Relaxed structures: Ti6Al2O

In Ti6Al2O, one Ti atom in 24 was replaced by Mo, W or Pb. All runs used one cell of 36 atoms, in which the atoms and the lattice relaxed.

Mo substituting for Ti in Ti6Al2O (Fm-3m), 1 in 24, relaxed in r2SCAN:
{"group": "P4mm", "cell": {"a": 8.26, "c": 7.887}, "sites": [["Al", "4d", 0.2494, 0.2494, 0.7511], ["Al", "4d", 0.2505, 0.2505, 0.2498], ["Mo", "1b", 0.5, 0.5, 0.7265], ["O", "1a", 0, 0, 0.0004], ["O", "1b", 0.5, 0.5, 0.0074], ["O", "2c", 0, 0.5, 0.4973], ["Ti", "1a", 0, 0, 0.2637], ["Ti", "1a", 0, 0, 0.7372], ["Ti", "1b", 0.5, 0.5, 0.2718], ["Ti", "2c", 0, 0.5, 0.2343], ["Ti", "2c", 0, 0.5, 0.7618], ["Ti", "4e", 0, 0.2434, 0.5013], ["Ti", "4e", 0, 0.2574, 0.9986], ["Ti", "4f", 0.2461, 0.5, 0.9953], ["Ti", "4f", 0.2554, 0.5, 0.5055]]}

Mo substituting for Ti in Ti6Al2O (Fm-3m), 1 in 24, relaxed in PBEsol:
{"group": "P4mm", "cell": {"a": 8.193, "c": 7.845}, "sites": [["Al", "4d", 0.2496, 0.2496, 0.7511], ["Al", "4d", 0.2505, 0.2505, 0.2499], ["Mo", "1b", 0.5, 0.5, 0.7277], ["O", "1a", 0, 0, 0.0003], ["O", "1b", 0.5, 0.5, 0.0064], ["O", "2c", 0, 0.5, 0.4976], ["Ti", "1a", 0, 0, 0.2629], ["Ti", "1a", 0, 0, 0.7376], ["Ti", "1b", 0.5, 0.5, 0.271], ["Ti", "2c", 0, 0.5, 0.2351], ["Ti", "2c", 0, 0.5, 0.7614], ["Ti", "4e", 0, 0.2438, 0.5011], ["Ti", "4e", 0, 0.257, 0.9987], ["Ti", "4f", 0.2463, 0.5, 0.9955], ["Ti", "4f", 0.255, 0.5, 0.5052]]}

W substituting for Ti in Ti6Al2O (Fm-3m), 1 in 24, relaxed in r2SCAN:
{"group": "P4mm", "cell": {"a": 8.264, "c": 7.879}, "sites": [["Al", "4d", 0.2499, 0.2499, 0.751], ["Al", "4d", 0.2505, 0.2505, 0.2498], ["O", "1a", 0, 0, 0.0003], ["O", "1b", 0.5, 0.5, 0.007], ["O", "2c", 0, 0.5, 0.4971], ["Ti", "1a", 0, 0, 0.264], ["Ti", "1a", 0, 0, 0.7368], ["Ti", "1b", 0.5, 0.5, 0.2714], ["Ti", "2c", 0, 0.5, 0.234], ["Ti", "2c", 0, 0.5, 0.762], ["Ti", "4e", 0, 0.2435, 0.5015], ["Ti", "4e", 0, 0.2573, 0.9984], ["Ti", "4f", 0.2458, 0.5, 0.9949], ["Ti", "4f", 0.2554, 0.5, 0.5061], ["W", "1b", 0.5, 0.5, 0.7273]]}

W substituting for Ti in Ti6Al2O (Fm-3m), 1 in 24, relaxed in PBEsol:
{"group": "P4mm", "cell": {"a": 8.198, "c": 7.84}, "sites": [["Al", "4d", 0.2498, 0.2498, 0.751], ["Al", "4d", 0.2505, 0.2505, 0.2498], ["O", "1a", 0, 0, 0.0002], ["O", "1b", 0.5, 0.5, 0.0065], ["O", "2c", 0, 0.5, 0.4975], ["Ti", "1a", 0, 0, 0.2631], ["Ti", "1a", 0, 0, 0.7373], ["Ti", "1b", 0.5, 0.5, 0.2706], ["Ti", "2c", 0, 0.5, 0.2349], ["Ti", "2c", 0, 0.5, 0.7615], ["Ti", "4e", 0, 0.2438, 0.5012], ["Ti", "4e", 0, 0.2569, 0.9986], ["Ti", "4f", 0.2459, 0.5, 0.9953], ["Ti", "4f", 0.2549, 0.5, 0.5057], ["W", "1b", 0.5, 0.5, 0.7284]]}

Pb substituting for Ti in Ti6Al2O (Fm-3m), 1 in 24, relaxed in r2SCAN:
{"group": "P4mm", "cell": {"a": 8.177, "c": 8.246}, "sites": [["Al", "4d", 0.2446, 0.2446, 0.7503], ["Al", "4d", 0.2479, 0.2479, 0.2512], ["O", "1a", 0, 0, 0.0033], ["O", "1b", 0.5, 0.5, 0.0515], ["O", "2c", 0, 0.5, 0.4982], ["Pb", "1b", 0.5, 0.5, 0.7273], ["Ti", "1a", 0, 0, 0.2589], ["Ti", "1a", 0, 0, 0.7456], ["Ti", "1b", 0.5, 0.5, 0.2805], ["Ti", "2c", 0, 0.5, 0.2364], ["Ti", "2c", 0, 0.5, 0.7594], ["Ti", "4e", 0, 0.2401, 0.5], ["Ti", "4e", 0, 0.2585, 0.9955], ["Ti", "4f", 0.2472, 0.5, 0.9971], ["Ti", "4f", 0.2477, 0.5, 0.4922]]}

Pb substituting for Ti in Ti6Al2O (Fm-3m), 1 in 24, relaxed in PBEsol:
{"group": "P4mm", "cell": {"a": 8.109, "c": 8.206}, "sites": [["Al", "4d", 0.244, 0.244, 0.7504], ["Al", "4d", 0.2483, 0.2483, 0.2507], ["O", "1a", 0, 0, 0.0029], ["O", "1b", 0.5, 0.5, 0.0489], ["O", "2c", 0, 0.5, 0.4986], ["Pb", "1b", 0.5, 0.5, 0.7281], ["Ti", "1a", 0, 0, 0.2576], ["Ti", "1a", 0, 0, 0.7466], ["Ti", "1b", 0.5, 0.5, 0.2789], ["Ti", "2c", 0, 0.5, 0.2379], ["Ti", "2c", 0, 0.5, 0.7579], ["Ti", "4e", 0, 0.2405, 0.4999], ["Ti", "4e", 0, 0.2586, 0.9962], ["Ti", "4f", 0.2471, 0.5, 0.9975], ["Ti", "4f", 0.2479, 0.5, 0.4924]]}
